ZnVF6 (P4/mmm)

This crystal was derived from MgTiF6 (Fm-3m) by replacing Ti by V, then rearranging the Mg and V atoms into a pattern of space group P4/mmm, then replacing Mg by Zn.

VASP relaxed the cell in r2SCAN, with PBE PAW potentials (F, V_sv, Zn), a 520 eV cutoff, Gaussian smearing of 0.1 eV. A copy was also relaxed with PBEsol (GPAW) and the machine-learned potential MACE-MPA-0.

Computing times, on virtual CPUs of a shared Intel Xeon server
Method | k-points | One run
r2SCAN (VASP) | 7×7×10 | not given
r2SCAN (GPAW) | 7×7×10 | 4.2 min on 8 CPUs
PBEsol (GPAW) | 7×7×10 | 1.9 min on 8 CPUs
MVS (VASP) | 7×7×10 | not given
TPSS (VASP) | 7×7×10 | not given
MACE-MPA-0 | n/a | under 1 s on 1 CPU
PBEsol+DMFT (w2dynamics) | 10×6×6 | not given
One run is the wall time to compute the 8-atom cell from scratch, at fixed geometry with those k-points, plus any analysis of its bands, orbitals and charges, which differs between methods. DMFT's k-points and times are for primitive cells, which can have fewer atoms, and one run covers its bands and all the iterations of its loop.

A machine-learned potential finds that this structure, once disturbed, distorts and gains at least 10 meV per atom. r2SCAN often misses the gap of magnetic compounds like this one. The spins were started parallel, and another order may lie lower. A review of the runs doubts the band gap from PBEsol+DMFT (w2dynamics), as the run may have ended in a false, metastable or unconverged electronic or spin state.

The crystal is tetragonal (P4/mmm). Its primitive cell in JSON:
{"lattice_angstrom": [[3.9126, -3.9126, 0.0], [3.9126, 3.9126, 0.0], [0.0, 0.0, 3.7917]], "species": ["F", "F", "F", "F", "F", "F", "Zn", "V"], "fractional": [[0.7414, 0.7414, 0.0], [0.276, 0.276, 0.0], [0.276, 0.7414, 0.0], [0.7414, 0.276, 0.0], [0.0087, 0.0087, 0.5], [0.5087, 0.5087, 0.5], [0.0087, 0.0087, 0.0], [0.5087, 0.5087, 0.0]]}

Formation energy (eV/atom): r2SCAN gives −2.882, PBEsol gives −2.565
Spin moment per atom (μB): r2SCAN gives 0.12, PBEsol gives 0.12
Volume per atom (Å³): r2SCAN gives 14.51, PBEsol gives 14.56, MACE-MPA-0 gives 15.59
Bulk modulus (GPa): MACE-MPA-0 gives 63

It has no band gap in r2SCAN, and the states at the Fermi level are mainly V d. The hybrid HSE06 in the program VASP has no result, as it failed a test of convergence. Dynamical mean-field theory (PBEsol+DMFT in w2dynamics; U = 5.8 eV and J = 0.64 eV on V d; a static U of 12 eV on F p) describes the paramagnet at 600 K. Such results depend on U and J, and some true Mott insulators stay metals. The paramagnet is a metal whose carriers scatter off the localised d electrons of V, so no mass enhancement is given. It has unscreened d moments of up to 1.9 μB.

At 0 K, MACE-MPA-0 finds it unstable, with imaginary vibration at the zone centre (down to 59i cm⁻¹).